Crystal record: Co2NiCu (Imm2)

The starting structure is that of Co (P6_3/mmc), with 1/4 of the Co replaced by Ni and 1/4 of the Co replaced by Cu in one ordered arrangement.

We optimised the atoms and lattice with plane-wave PBEsol in VASP, keeping the symmetry. We then ran r2SCAN (VASP) on the result. For comparison we relaxed it with the machine-learned potential MACE-MPA-0.

Computing times, on virtual CPUs of a shared Intel Xeon server
Method | k-points | One run
PBEsol (VASP) | 16×16×16 | 3.1 min on 8 CPUs
r2SCAN (VASP) | 16×16×16 | 9.6 min on 12 CPUs
MACE-MPA-0 | n/a | under 1 s on 1 CPU
One run is the wall time to compute the 4-atom cell from scratch, at fixed geometry with those k-points, plus any analysis of its bands, orbitals and charges, which differs between methods.

The Fermi velocity is from interpolated bands, which at times puts it 10 to 20% too low. The density of states is a broadened average over interpolated bands, and can be 20% or more from the value at the Fermi level itself. Bulk Co2NiCu was computed with parallel spins. At its relaxed geometry under PBEsol, one antiparallel start ends about 135 meV per magnetic atom higher, and no other order was tried. The k-mesh alone can make changes of about 3% in the density of states, so its trend here is hardly resolved.

Property | PBEsol | MACE-MPA-0 | r2SCAN
Formation energy (eV/atom) | 0.097 | 0.095 | n/a
Spin moment per atom (μB) | 0.96 | n/a | 1.06
Volume per atom (Å³) | 10.63 | 11.18 | n/a
Bulk modulus (GPa) | n/a | 180 | n/a
Density of states at E_F (states/eV per atom) | 1.09 | n/a | 0.84
Mean Fermi velocity (10⁵ m/s) | 2.6 | n/a | 3.3

It has no band gap in PBEsol, and the states at the Fermi level are mainly Co d and Ni d.

At 0 K, MACE-MPA-0 finds no imaginary vibration in a supercell of 64 atoms. In PBEsol it is unstable against its elements.

The crystal is orthorhombic (Imm2). Its primitive cell in JSON:
{"lattice_angstrom": [[-2.4659, 0.0, 0.0], [0.0, 0.0, 4.2409], [1.233, 4.0648, 2.1205]], "species": ["Co", "Co", "Ni", "Cu"], "fractional": [[0.2526, 0.4175, 0.5052], [0.7474, 0.9227, 0.4948], [0.0, 0.3302, 0.0], [0.5, 0.8296, 0.0]]}